Relaxed structures: Sr5Tl3

In Sr5Tl3, one Tl atom in 12 (10-fold site) was replaced by Ga, Cd or Sn. All runs used one cell of 32 atoms, in which the atoms and the lattice relaxed.

Sr5Tl3 (Fmmm), relaxed in r2SCAN:
{"group": "Fmmm", "cell": {"a": 12.471, "b": 12.479, "c": 16.173}, "sites": [["Sr", "8e", 0.25, 0.25, 0], ["Sr", "16m", 0, 0.174, 0.3557], ["Sr", "16n", 0.1742, 0, 0.1444], ["Tl", "8f", 0.25, 0.25, 0.25], ["Tl", "8g", 0.12, 0, 0.5], ["Tl", "8h", 0, 0.1196, 0]]}

Sr5Tl3 (Fmmm), relaxed in PBEsol:
{"group": "Fmmm", "cell": {"a": 12.326, "b": 12.339, "c": 15.892}, "sites": [["Sr", "8e", 0.25, 0.25, 0], ["Sr", "16m", 0, 0.1717, 0.3543], ["Sr", "16n", 0.1718, 0, 0.1459], ["Tl", "8f", 0.25, 0.25, 0.25], ["Tl", "8g", 0.1221, 0, 0.5], ["Tl", "8h", 0, 0.1217, 0]]}

Sr5Tl3 (Fmmm), relaxed in HSE06:
{"group": "Fmmm", "cell": {"a": 12.509, "b": 12.519, "c": 16.434}, "sites": [["Sr", "8e", 0.25, 0.25, 0], ["Sr", "16m", 0, 0.1752, 0.3554], ["Sr", "16n", 0.1756, 0, 0.1447], ["Tl", "8f", 0.25, 0.25, 0.25], ["Tl", "8g", 0.1181, 0, 0.5], ["Tl", "8h", 0, 0.1177, 0]]}

Sr5Tl3 (Fmmm), relaxed in HISS:
{"group": "Fmmm", "cell": {"a": 12.502, "b": 12.513, "c": 16.449}, "sites": [["Sr", "8e", 0.25, 0.25, 0], ["Sr", "16m", 0, 0.1764, 0.3559], ["Sr", "16n", 0.1769, 0, 0.1441], ["Tl", "8f", 0.25, 0.25, 0.25], ["Tl", "8g", 0.1169, 0, 0.5], ["Tl", "8h", 0, 0.1165, 0]]}

Ga substituting for Tl (10-fold site) in Sr5Tl3 (Fmmm), 1 in 12, relaxed in r2SCAN:
{"group": "C222", "cell": {"a": 12.406, "b": 16.239, "c": 12.416}, "sites": [["Ga", "2b", 0, 0.5, 0], ["Sr", "4g", 0, 0.2428, 0], ["Sr", "4h", 0, 0.2531, 0.5], ["Sr", "8l", 0.0744, 0.3951, 0.7557], ["Sr", "8l", 0.0764, 0.1047, 0.7483], ["Sr", "8l", 0.2436, 0.3954, 0.075], ["Sr", "8l", 0.249, 0.1052, 0.4238], ["Tl", "2a", 0, 0, 0], ["Tl", "2c", 0, 0.5, 0.5], ["Tl", "2d", 0, 0, 0.5], ["Tl", "4k", 0.25, 0.25, 0.6307], ["Tl", "4k", 0.25, 0.25, 0.8697], ["Tl", "8l", 0.1302, 0.2489, 0.2495]]}

Ga substituting for Tl (10-fold site) in Sr5Tl3 (Fmmm), 1 in 12, relaxed in PBEsol:
{"group": "C222", "cell": {"a": 12.198, "b": 16.104, "c": 12.227}, "sites": [["Ga", "2b", 0, 0.5, 0], ["Sr", "4g", 0, 0.242, 0], ["Sr", "4h", 0, 0.2525, 0.5], ["Sr", "8l", 0.076, 0.3965, 0.7559], ["Sr", "8l", 0.0789, 0.1028, 0.7484], ["Sr", "8l", 0.2429, 0.3971, 0.0768], ["Sr", "8l", 0.2495, 0.1036, 0.4218], ["Tl", "2a", 0, 0, 0], ["Tl", "2c", 0, 0.5, 0.5], ["Tl", "2d", 0, 0, 0.5], ["Tl", "4k", 0.25, 0.25, 0.6286], ["Tl", "4k", 0.25, 0.25, 0.872], ["Tl", "8l", 0.1278, 0.2483, 0.2495]]}

Ga substituting for Tl (10-fold site) in Sr5Tl3 (Fmmm), 1 in 12, relaxed in HSE06:
{"group": "C222", "cell": {"a": 12.459, "b": 16.451, "c": 12.471}, "sites": [["Ga", "2b", 0, 0.5, 0], ["Sr", "4g", 0, 0.2433, 0], ["Sr", "4h", 0, 0.2531, 0.5], ["Sr", "8l", 0.0732, 0.3951, 0.7559], ["Sr", "8l", 0.075, 0.1047, 0.7482], ["Sr", "8l", 0.2436, 0.3954, 0.0739], ["Sr", "8l", 0.2487, 0.1052, 0.4248], ["Tl", "2a", 0, 0, 0], ["Tl", "2c", 0, 0.5, 0.5], ["Tl", "2d", 0, 0, 0.5], ["Tl", "4k", 0.25, 0.25, 0.6324], ["Tl", "4k", 0.25, 0.25, 0.868], ["Tl", "8l", 0.1318, 0.249, 0.2495]]}

Cd substituting for Tl (10-fold site) in Sr5Tl3 (Fmmm), 1 in 12, relaxed in r2SCAN:
{"group": "C222", "cell": {"a": 12.67, "b": 15.661, "c": 12.669}, "sites": [["Cd", "2b", 0, 0.5, 0], ["Sr", "4g", 0, 0.252, 0], ["Sr", "4h", 0, 0.2514, 0.5], ["Sr", "8l", 0.0772, 0.1069, 0.7501], ["Sr", "8l", 0.0809, 0.3939, 0.7463], ["Sr", "8l", 0.2441, 0.1069, 0.0794], ["Sr", "8l", 0.248, 0.1065, 0.421], ["Tl", "2a", 0, 0, 0], ["Tl", "2c", 0, 0.5, 0.5], ["Tl", "2d", 0, 0, 0.5], ["Tl", "4k", 0.25, 0.25, 0.6273], ["Tl", "4k", 0.25, 0.25, 0.8724], ["Tl", "8l", 0.1271, 0.254, 0.2498]]}

Cd substituting for Tl (10-fold site) in Sr5Tl3 (Fmmm), 1 in 12, relaxed in PBEsol:
{"group": "C222", "cell": {"a": 12.473, "b": 15.504, "c": 12.471}, "sites": [["Cd", "2b", 0, 0.5, 0], ["Sr", "4g", 0, 0.2518, 0], ["Sr", "4h", 0, 0.2508, 0.5], ["Sr", "8l", 0.0785, 0.1053, 0.7502], ["Sr", "8l", 0.082, 0.3954, 0.7469], ["Sr", "8l", 0.2449, 0.1053, 0.0807], ["Sr", "8l", 0.2483, 0.1049, 0.4199], ["Tl", "2a", 0, 0, 0], ["Tl", "2c", 0, 0.5, 0.5], ["Tl", "2d", 0, 0, 0.5], ["Tl", "4k", 0.25, 0.25, 0.6263], ["Tl", "4k", 0.25, 0.25, 0.8735], ["Tl", "8l", 0.1261, 0.2536, 0.25]]}

Cd substituting for Tl (10-fold site) in Sr5Tl3 (Fmmm), 1 in 12, relaxed in HSE06:
{"group": "C222", "cell": {"a": 12.658, "b": 16.074, "c": 12.662}, "sites": [["Cd", "2b", 0, 0.5, 0], ["Sr", "4g", 0, 0.2535, 0], ["Sr", "4h", 0, 0.2508, 0.5], ["Sr", "8l", 0.0753, 0.1063, 0.7506], ["Sr", "8l", 0.0797, 0.3941, 0.7453], ["Sr", "8l", 0.2428, 0.1066, 0.0781], ["Sr", "8l", 0.2482, 0.106, 0.4226], ["Tl", "2a", 0, 0, 0], ["Tl", "2c", 0, 0.5, 0.5], ["Tl", "2d", 0, 0, 0.5], ["Tl", "4k", 0.25, 0.25, 0.6297], ["Tl", "4k", 0.25, 0.25, 0.8698], ["Tl", "8l", 0.1294, 0.2543, 0.2499]]}

Sn substituting for Tl (10-fold site) in Sr5Tl3 (Fmmm), 1 in 12, relaxed in r2SCAN:
{"group": "C222", "cell": {"a": 12.466, "b": 16.106, "c": 12.478}, "sites": [["Sn", "2b", 0, 0.5, 0], ["Sr", "4g", 0, 0.2534, 0], ["Sr", "4h", 0, 0.2527, 0.5], ["Sr", "8l", 0.0739, 0.1068, 0.75], ["Sr", "8l", 0.0765, 0.3948, 0.7538], ["Sr", "8l", 0.2476, 0.1059, 0.4244], ["Sr", "8l", 0.2482, 0.3939, 0.075], ["Tl", "2a", 0, 0, 0], ["Tl", "2c", 0, 0.5, 0.5], ["Tl", "2d", 0, 0, 0.5], ["Tl", "4k", 0.25, 0.25, 0.6307], ["Tl", "4k", 0.25, 0.25, 0.8697], ["Tl", "8l", 0.1303, 0.2503, 0.25]]}

Sn substituting for Tl (10-fold site) in Sr5Tl3 (Fmmm), 1 in 12, relaxed in PBEsol:
{"group": "C222", "cell": {"a": 12.323, "b": 15.83, "c": 12.335}, "sites": [["Sn", "2b", 0, 0.5, 0], ["Sr", "4g", 0, 0.2539, 0], ["Sr", "4h", 0, 0.252, 0.5], ["Sr", "8l", 0.0768, 0.1052, 0.7502], ["Sr", "8l", 0.0783, 0.3963, 0.7538], ["Sr", "8l", 0.2478, 0.3955, 0.0773], ["Sr", "8l", 0.2484, 0.1044, 0.422], ["Tl", "2a", 0, 0, 0], ["Tl", "2c", 0, 0.5, 0.5], ["Tl", "2d", 0, 0, 0.5], ["Tl", "4k", 0.25, 0.25, 0.6286], ["Tl", "4k", 0.25, 0.25, 0.8716], ["Tl", "8l", 0.1283, 0.2498, 0.2501]]}

Sn substituting for Tl (10-fold site) in Sr5Tl3 (Fmmm), 1 in 12, relaxed in HSE06:
{"group": "C222", "cell": {"a": 12.511, "b": 16.309, "c": 12.535}, "sites": [["Sn", "2b", 0, 0.5, 0], ["Sr", "4g", 0, 0.2528, 0], ["Sr", "4h", 0, 0.2521, 0.5], ["Sr", "8l", 0.073, 0.1064, 0.7498], ["Sr", "8l", 0.0755, 0.3947, 0.7547], ["Sr", "8l", 0.2472, 0.1057, 0.4247], ["Sr", "8l", 0.2477, 0.394, 0.0739], ["Tl", "2a", 0, 0, 0], ["Tl", "2c", 0, 0.5, 0.5], ["Tl", "2d", 0, 0, 0.5], ["Tl", "4k", 0.25, 0.25, 0.632], ["Tl", "4k", 0.25, 0.25, 0.8682], ["Tl", "8l", 0.1317, 0.2503, 0.2498]]}

Sn substituting for Tl (10-fold site) in Sr5Tl3 (Fmmm), 1 in 12, relaxed in HISS:
{"group": "C222", "cell": {"a": 12.5, "b": 16.348, "c": 12.515}, "sites": [["Sn", "2b", 0, 0.5, 0], ["Sr", "4g", 0, 0.253, 0], ["Sr", "4h", 0, 0.252, 0.5], ["Sr", "8l", 0.0715, 0.1069, 0.7498], ["Sr", "8l", 0.0743, 0.3942, 0.7543], ["Sr", "8l", 0.2471, 0.1063, 0.426], ["Sr", "8l", 0.2481, 0.3935, 0.0725], ["Tl", "2a", 0, 0, 0], ["Tl", "2c", 0, 0.5, 0.5], ["Tl", "2d", 0, 0, 0.5], ["Tl", "4k", 0.25, 0.25, 0.6334], ["Tl", "4k", 0.25, 0.25, 0.8668], ["Tl", "8l", 0.1329, 0.2505, 0.2496]]}
